Tetragonal Sr3NbHf2O9 from first principles

This crystal was derived from Sr3NbTi2O9 (P4/mmm; itself made from SrTiO3 by substitution) by replacing Ti by Hf.

How was it computed?
VASP relaxed the cell in PBE, with PBE PAW potentials (O, Sr_sv, Nb_sv, Hf_pv), a 520 eV cutoff, Gaussian smearing of 0.1 eV. A copy was also relaxed with the machine-learned potential SevenNet-l3i5.

Computing times, on virtual CPUs of a shared server
Method | k-points | One run
PBE (VASP) | 8×8×3 | 5.6 min on 1 CPU
LAK (VASP) | 8×8×3 | 3.1 min on 6 CPUs
SevenNet-l3i5 | n/a | under 1 s on 1 CPU
One run is the wall time to compute the 15-atom cell from scratch, at fixed geometry with those k-points, plus any analysis of its bands, orbitals and charges, which differs between methods.

The density of states is a broadened average over interpolated bands, and can be 20% or more from the value at the Fermi level itself. The orbitals' densities at the program's own Fermi level add up to more than the PBE density of states. Two such values in three are over 10% too low, and some by half.

Where are the atoms?
The crystal is tetragonal (P4/mmm). Its primitive cell in POSCAR format:
Sr3NbHf2O9
1.0
4.1093 0 0
0 4.1093 0
0 0 12.3691
O Hf Sr Nb
9 2 3 1
Direct
0.5 0 0.1684
0.5 0.5 0
0 0.5 0.1684
0.5 0 0.5
0.5 0.5 0.3357
0 0.5 0.5
0.5 0 0.8316
0.5 0.5 0.6643
0 0.5 0.8316
0.5 0.5 0.1677
0.5 0.5 0.8323
0 0 0
0 0 0.3349
0 0 0.6651
0.5 0.5 0.5

What does the calculation predict?
Property | Method and value
Formation energy (eV/atom) | PBE gives −3.188, SevenNet-l3i5 gives −3.150
Volume per atom (Å³) | PBE gives 13.92, SevenNet-l3i5 gives 14.05
Bulk modulus (GPa) | SevenNet-l3i5 gives 166
Density of states within 0.4 eV of E_F (states/eV per atom) | PBE gives 0.16

It has no band gap in PBE, and the states at the Fermi level are mainly Nb d.

What is known of its stability?
At 0 K, SevenNet-l3i5 finds it unstable, with imaginary vibration in a supercell of 60 atoms (down to 158i cm⁻¹).